Computed properties of Na2MgBrClI2 (Immm)

This crystal was derived from K2MgCl2I2 (I4/mmm) by replacing 50% of the Cl by Br in an ordered pattern, then replacing K by Na.

r2SCAN: meta-GGA DFT (our DFT code), gave the structure
HSE06: hybrid DFT (Quantum ESPRESSO), at the r2SCAN geometry
PBEsol: plane-wave DFT (VASP), relaxed for itself

Computing times, on virtual CPUs of a shared AMD EPYC server
Method | k-points | One run
r2SCAN (our DFT code) | 5×5×5 | 38 s on 1 CPU
PBEsol (VASP) | 5×5×5 | not given
TASK (GPAW) | 5×5×5 | not given
HSE06 (Quantum ESPRESSO) | 3×3×3 | not given
RS-DDH (our DFT code) | 3×3×3 | 44 s on 1 CPU
One run is the wall time to compute the 7-atom cell from scratch, at fixed geometry with those k-points, plus any analysis of its bands, orbitals and charges, which differs between methods. One run of RS-DDH (our DFT code) leaves out the run for its permittivity.

A machine-learned potential finds that this structure, once disturbed, distorts and gains at least 41 meV per atom. The HSE06 k-mesh misses a band edge, which was reached by a step of 0.11 eV along the r2SCAN bands. Spin-orbit coupling is left out of the properties listed below, though the crystal holds I. The formation energy's elemental references include the Br2 molecule and the I2 molecule.

data_Na2MgBrClI2
_symmetry_space_group_name_H-M 'Immm'
_symmetry_Int_Tables_number 71
_cell_length_a 4.829
_cell_length_b 5.241
_cell_length_c 17.065
_cell_angle_alpha 90
_cell_angle_beta 90
_cell_angle_gamma 90
loop_
_atom_site_label
_atom_site_fract_x
_atom_site_fract_y
_atom_site_fract_z
Mg1 0 0 0
Br1 0 0.5 0
Cl1 0.5 0 0
Na1 0 0 0.3615
I1 0 0 0.1722

Method | Band gap (eV) | Formation energy (eV/atom) | Volume per atom (Å³) | Harmonic-mean electron mass (m_e)
r2SCAN | 3.73 | −1.661 | 30.85 | 0.473
HSE06 | 4.28 | n/a | n/a | n/a
PBEsol | 3.03 | −1.477 | 29.99 | 0.471

In r2SCAN the gap is indirect; the valence edge is mainly I p; the conduction edge is mainly Na s and Mg s. TASK in the program GPAW disagrees on the band gap, giving 5.75 eV.

At 0 K, r2SCAN finds it unstable, with imaginary vibration at the zone centre (down to 54i cm⁻¹).